Relaxed structures: Ag2InScO4

Biaxial strain was applied to Ag2InScO4 in the (0001) plane. Positive strain is tensile. The atoms and the rest of the lattice relaxed, so that the only stress is the imposed one.

Ag2InScO4 (P-3m1), relaxed in PBEsol (Quantum ESPRESSO):
{"group": "P-3m1", "cell": {"a": 3.23, "c": 12.433}, "sites": [["Ag", "2d", "1/3", "2/3", 0.7545], ["In", "1b", 0, 0, 0.5], ["O", "2d", "1/3", "2/3", 0.5881], ["O", "2d", "1/3", "2/3", 0.9196], ["Sc", "1a", 0, 0, 0]]}

Ag2InScO4 (P-3m1), -1% biaxial strain in the (0001) plane, relaxed in PBEsol (Quantum ESPRESSO):
{"group": "P-3m1", "cell": {"a": 3.198, "c": 12.5}, "sites": [["Ag", "2d", "1/3", "2/3", 0.7545], ["In", "1b", 0, 0, 0.5], ["O", "2d", "1/3", "2/3", 0.589], ["O", "2d", "1/3", "2/3", 0.9189], ["Sc", "1a", 0, 0, 0]]}

Ag2InScO4 (P-3m1), +1% biaxial strain in the (0001) plane, relaxed in PBEsol (Quantum ESPRESSO):
{"group": "P-3m1", "cell": {"a": 3.263, "c": 12.367}, "sites": [["Ag", "2d", "1/3", "2/3", 0.7545], ["In", "1b", 0, 0, 0.5], ["O", "2d", "1/3", "2/3", 0.5873], ["O", "2d", "1/3", "2/3", 0.9203], ["Sc", "1a", 0, 0, 0]]}

Ag2InScO4 (P-3m1), +2% biaxial strain in the (0001) plane, relaxed in PBEsol (Quantum ESPRESSO):
{"group": "P-3m1", "cell": {"a": 3.295, "c": 12.3}, "sites": [["Ag", "2d", "1/3", "2/3", 0.7545], ["In", "1b", 0, 0, 0.5], ["O", "2d", "1/3", "2/3", 0.5865], ["O", "2d", "1/3", "2/3", 0.921], ["Sc", "1a", 0, 0, 0]]}

Ag2InScO4 (P-3m1), +2% biaxial strain in the (0001) plane, other dimensions held, relaxed in PBEsol (Quantum ESPRESSO):
{"group": "P-3m1", "cell": {"a": 3.295, "c": 12.433}, "sites": [["Ag", "2d", "1/3", "2/3", 0.7544], ["In", "1b", 0, 0, 0.5], ["O", "2d", "1/3", "2/3", 0.5868], ["O", "2d", "1/3", "2/3", 0.9207], ["Sc", "1a", 0, 0, 0]]}
